Relaxed structures: Cu2ZnGeTe4

In Cu2ZnGeTe4, one Zn atom in 4 was replaced by Mn, Sn or Pt. All runs used one cell of 32 atoms, in which the atoms and the lattice relaxed.

Cu2ZnGeTe4 (I-4), relaxed in r2SCANh:
{"group": "I-4", "cell": {"a": 6.02, "c": 11.965}, "sites": [["Cu", "2a", 0, 0, 0], ["Cu", "2d", 0, 0.5, 0.75], ["Ge", "2c", 0, 0.5, 0.25], ["Te", "8g", 0.2419, 0.2473, 0.8758], ["Zn", "2b", 0, 0, 0.5]]}

Mn substituting for Zn in Cu2ZnGeTe4 (I-4), 1 in 4, spin-polarized, relaxed in r2SCAN:
{"group": "I-4", "cell": {"a": 8.539, "c": 24.014}, "sites": [["Cu", "4e", 0, 0, 0.2512], ["Cu", "4f", 0, 0.5, 0.5002], ["Cu", "8g", 0.2483, 0.7513, 0.8743], ["Ge", "8g", 0.2484, 0.2485, 0.8744], ["Mn", "2b", 0, 0, 0.5], ["Te", "8g", 0.0037, 0.7401, 0.4363], ["Te", "8g", 0.0043, 0.245, 0.6878], ["Te", "8g", 0.0047, 0.2426, 0.1891], ["Te", "8g", 0.0048, 0.7443, 0.9382], ["Zn", "2a", 0, 0, 0], ["Zn", "2c", 0, 0.5, 0.25], ["Zn", "2d", 0, 0.5, 0.75]]}

Mn substituting for Zn in Cu2ZnGeTe4 (I-4), 1 in 4, spin-polarized, relaxed in PBEsol:
{"group": "I-4", "cell": {"a": 8.463, "c": 23.826}, "sites": [["Cu", "4e", 0, 0, 0.2506], ["Cu", "4f", 0, 0.5, 0.5001], ["Cu", "8g", 0.2492, 0.7508, 0.8746], ["Ge", "8g", 0.2492, 0.7505, 0.1252], ["Mn", "2b", 0, 0, 0.5], ["Te", "8g", 0.0077, 0.2438, 0.6883], ["Te", "8g", 0.0078, 0.7437, 0.9385], ["Te", "8g", 0.0079, 0.2427, 0.1889], ["Te", "8g", 0.0081, 0.7427, 0.438], ["Zn", "2a", 0, 0, 0], ["Zn", "2c", 0, 0.5, 0.25], ["Zn", "2d", 0, 0.5, 0.75]]}

Mn substituting for Zn in Cu2ZnGeTe4 (I-4), 1 in 4, spin-polarized, relaxed in r2SCAN+rVV10:
{"group": "I-4", "cell": {"a": 8.493, "c": 23.885}, "sites": [["Cu", "4e", 0, 0, 0.2513], ["Cu", "4f", 0, 0.5, 0.5002], ["Cu", "8g", 0.2483, 0.7514, 0.8743], ["Ge", "8g", 0.2483, 0.2484, 0.8744], ["Mn", "2b", 0, 0, 0.5], ["Te", "8g", 0.0041, 0.7401, 0.4363], ["Te", "8g", 0.0047, 0.2451, 0.6879], ["Te", "8g", 0.005, 0.2425, 0.1892], ["Te", "8g", 0.0053, 0.7443, 0.9383], ["Zn", "2a", 0, 0, 0], ["Zn", "2c", 0, 0.5, 0.25], ["Zn", "2d", 0, 0.5, 0.75]]}

Mn substituting for Zn in Cu2ZnGeTe4 (I-4), 1 in 4, spin-polarized, relaxed in r2SCANh:
{"group": "I-4", "cell": {"a": 8.53, "c": 24.025}, "sites": [["Cu", "4e", 0, 0, 0.2514], ["Cu", "4f", 0, 0.5, 0.5003], ["Cu", "8g", 0.248, 0.7515, 0.8742], ["Ge", "8g", 0.248, 0.2482, 0.8742], ["Mn", "2b", 0, 0, 0.5], ["Te", "8g", 0.0015, 0.7393, 0.4356], ["Te", "8g", 0.0023, 0.2457, 0.6876], ["Te", "8g", 0.0028, 0.2428, 0.189], ["Te", "8g", 0.0028, 0.7449, 0.9379], ["Zn", "2a", 0, 0, 0], ["Zn", "2c", 0, 0.5, 0.25], ["Zn", "2d", 0, 0.5, 0.75]]}

Mn substituting for Zn in Cu2ZnGeTe4 (I-4), 1 in 4, spin-polarized, relaxed in HSE06:
{"group": "I-4", "cell": {"a": 8.585, "c": 24.11}, "sites": [["Cu", "4e", 0, 0, 0.2514], ["Cu", "4f", 0, 0.5, 0.5004], ["Cu", "8g", 0.2481, 0.7514, 0.8742], ["Ge", "8g", 0.248, 0.2482, 0.8742], ["Mn", "2b", 0, 0, 0.5], ["Te", "8g", 0.0005, 0.246, 0.6874], ["Te", "8g", 0.0005, 0.2604, 0.4354], ["Te", "8g", 0.0009, 0.7454, 0.9376], ["Te", "8g", 0.001, 0.2433, 0.1887], ["Zn", "2a", 0, 0, 0], ["Zn", "2c", 0, 0.5, 0.25], ["Zn", "2d", 0, 0.5, 0.75]]}

Sn substituting for Zn in Cu2ZnGeTe4 (I-4), 1 in 4, relaxed in r2SCAN:
{"group": "I-4", "cell": {"a": 8.616, "c": 24.198}, "sites": [["Cu", "4e", 0, 0, 0.2525], ["Cu", "4f", 0, 0.5, 0.5033], ["Cu", "8g", 0.2439, 0.752, 0.8727], ["Ge", "8g", 0.2436, 0.2467, 0.8726], ["Sn", "2b", 0, 0, 0.5], ["Te", "8g", 0.0071, 0.2456, 0.6882], ["Te", "8g", 0.0081, 0.7469, 0.938], ["Te", "8g", 0.0082, 0.2411, 0.1909], ["Te", "8g", 0.0094, 0.7222, 0.4325], ["Zn", "2a", 0, 0, 0], ["Zn", "2c", 0, 0.5, 0.25], ["Zn", "2d", 0, 0.5, 0.75]]}

Sn substituting for Zn in Cu2ZnGeTe4 (I-4), 1 in 4, relaxed in PBEsol:
{"group": "I-4", "cell": {"a": 8.55, "c": 23.974}, "sites": [["Cu", "4e", 0, 0, 0.2521], ["Cu", "4f", 0, 0.5, 0.5039], ["Cu", "8g", 0.2441, 0.7522, 0.8726], ["Ge", "8g", 0.244, 0.2478, 0.8727], ["Sn", "2b", 0, 0, 0.5], ["Te", "8g", 0.0092, 0.2411, 0.1909], ["Te", "8g", 0.0096, 0.2447, 0.6887], ["Te", "8g", 0.0102, 0.7467, 0.9382], ["Te", "8g", 0.0115, 0.7203, 0.4328], ["Zn", "2a", 0, 0, 0], ["Zn", "2c", 0, 0.5, 0.25], ["Zn", "2d", 0, 0.5, 0.75]]}

Sn substituting for Zn in Cu2ZnGeTe4 (I-4), 1 in 4, relaxed in r2SCAN+rVV10:
{"group": "I-4", "cell": {"a": 8.571, "c": 24.041}, "sites": [["Cu", "4e", 0, 0, 0.2526], ["Cu", "4f", 0, 0.5, 0.5036], ["Cu", "8g", 0.2439, 0.7522, 0.8726], ["Ge", "8g", 0.2437, 0.2468, 0.8727], ["Sn", "2b", 0, 0, 0.5], ["Te", "8g", 0.0073, 0.2456, 0.6882], ["Te", "8g", 0.0081, 0.2411, 0.191], ["Te", "8g", 0.0086, 0.7471, 0.9381], ["Te", "8g", 0.0099, 0.7216, 0.4326], ["Zn", "2a", 0, 0, 0], ["Zn", "2c", 0, 0.5, 0.25], ["Zn", "2d", 0, 0.5, 0.75]]}

Sn substituting for Zn in Cu2ZnGeTe4 (I-4), 1 in 4, relaxed in HSE06:
{"group": "I-4", "cell": {"a": 8.626, "c": 24.389}, "sites": [["Cu", "4e", 0, 0, 0.2547], ["Cu", "4f", 0, 0.5, 0.504], ["Cu", "8g", 0.2435, 0.7535, 0.8724], ["Ge", "8g", 0.2428, 0.7556, 0.128], ["Sn", "2b", 0, 0, 0.5], ["Te", "8g", 0.0005, 0.248, 0.6866], ["Te", "8g", 0.0009, 0.7186, 0.4301], ["Te", "8g", 0.0017, 0.7482, 0.937], ["Te", "8g", 0.0043, 0.2393, 0.1917], ["Zn", "2a", 0, 0, 0], ["Zn", "2c", 0, 0.5, 0.25], ["Zn", "2d", 0, 0.5, 0.75]]}

Pt substituting for Zn in Cu2ZnGeTe4 (I-4), 1 in 4, relaxed in r2SCAN:
{"group": "I-4", "cell": {"a": 8.487, "c": 24.048}, "sites": [["Cu", "4e", 0, 0, 0.2514], ["Cu", "4f", 0, 0.5, 0.0008], ["Cu", "8g", 0.2487, 0.7508, 0.8751], ["Ge", "8g", 0.2444, 0.2531, 0.3758], ["Pt", "2b", 0, 0, 0.5], ["Te", "8g", 0.0024, 0.7442, 0.9382], ["Te", "8g", 0.0035, 0.2446, 0.6871], ["Te", "8g", 0.0067, 0.2426, 0.1887], ["Te", "8g", 0.0117, 0.7469, 0.4399], ["Zn", "2a", 0, 0, 0], ["Zn", "2c", 0, 0.5, 0.25], ["Zn", "2d", 0, 0.5, 0.75]]}

Pt substituting for Zn in Cu2ZnGeTe4 (I-4), 1 in 4, relaxed in PBEsol:
{"group": "I-4", "cell": {"a": 8.431, "c": 23.828}, "sites": [["Cu", "4e", 0, 0, 0.2514], ["Cu", "4f", 0, 0.5, 0.0004], ["Cu", "8g", 0.2475, 0.7509, 0.875], ["Ge", "8g", 0.2437, 0.253, 0.3759], ["Pt", "2b", 0, 0, 0.5], ["Te", "8g", 0.0042, 0.7437, 0.9385], ["Te", "8g", 0.0057, 0.244, 0.6873], ["Te", "8g", 0.0087, 0.2419, 0.189], ["Te", "8g", 0.0151, 0.746, 0.4403], ["Zn", "2a", 0, 0, 0], ["Zn", "2c", 0, 0.5, 0.25], ["Zn", "2d", 0, 0.5, 0.75]]}

Pt substituting for Zn in Cu2ZnGeTe4 (I-4), 1 in 4, relaxed in r2SCAN+rVV10:
{"group": "I-4", "cell": {"a": 8.441, "c": 23.92}, "sites": [["Cu", "4e", 0, 0, 0.2515], ["Cu", "4f", 0, 0.5, 0.0007], ["Cu", "8g", 0.2482, 0.7509, 0.8749], ["Ge", "8g", 0.2441, 0.2532, 0.3758], ["Pt", "2b", 0, 0, 0.5], ["Te", "8g", 0.0027, 0.7442, 0.9382], ["Te", "8g", 0.0037, 0.2447, 0.6871], ["Te", "8g", 0.007, 0.2424, 0.1889], ["Te", "8g", 0.0126, 0.7464, 0.4398], ["Zn", "2a", 0, 0, 0], ["Zn", "2c", 0, 0.5, 0.25], ["Zn", "2d", 0, 0.5, 0.75]]}
